Relaxed structures: MnCo7

Biaxial strain was applied to MnCo7 in the (001) plane. Positive strain is tensile. The atoms and the rest of the lattice relaxed, so that the only stress is the imposed one.

MnCo7 (P4/mmm), spin-polarized, unstable to distortion according to a learned potential, relaxed in PBEsol (VASP):
{"group": "P4/mmm", "cell": {"a": 5.601, "c": 2.74}, "sites": [["Co", "1d", 0.5, 0.5, 0.5], ["Co", "2e", 0, 0.5, 0.5], ["Co", "4j", 0.2504, 0.2504, 0], ["Mn", "1b", 0, 0, 0.5]]}

MnCo7 (P4/mmm), +1% biaxial strain in the (001) plane, spin-polarized, relaxed in PBEsol (VASP):
{"group": "P4/mmm", "cell": {"a": 5.657, "c": 2.699}, "sites": [["Co", "1d", 0.5, 0.5, 0.5], ["Co", "2e", 0, 0.5, 0.5], ["Co", "4j", 0.2505, 0.2505, 0], ["Mn", "1b", 0, 0, 0.5]]}

MnCo7 (P4/mmm), +2% biaxial strain in the (001) plane, spin-polarized, relaxed in PBEsol (VASP):
{"group": "P4/mmm", "cell": {"a": 5.713, "c": 2.66}, "sites": [["Co", "1d", 0.5, 0.5, 0.5], ["Co", "2e", 0, 0.5, 0.5], ["Co", "4j", 0.2508, 0.2508, 0], ["Mn", "1b", 0, 0, 0.5]]}

MnCo7 (P4/mmm), +3% biaxial strain in the (001) plane, spin-polarized, relaxed in PBEsol (VASP):
{"group": "P4/mmm", "cell": {"a": 5.769, "c": 2.628}, "sites": [["Co", "1d", 0.5, 0.5, 0.5], ["Co", "2e", 0, 0.5, 0.5], ["Co", "4j", 0.2512, 0.2512, 0], ["Mn", "1b", 0, 0, 0.5]]}

MnCo7 (P4/mmm), +3% biaxial strain in the (001) plane, other dimensions held, spin-polarized, relaxed in PBEsol (VASP):
{"group": "P4/mmm", "cell": {"a": 5.769, "c": 2.74}, "sites": [["Co", "1d", 0.5, 0.5, 0.5], ["Co", "2e", 0, 0.5, 0.5], ["Co", "4j", 0.2515, 0.2515, 0], ["Mn", "1b", 0, 0, 0.5]]}
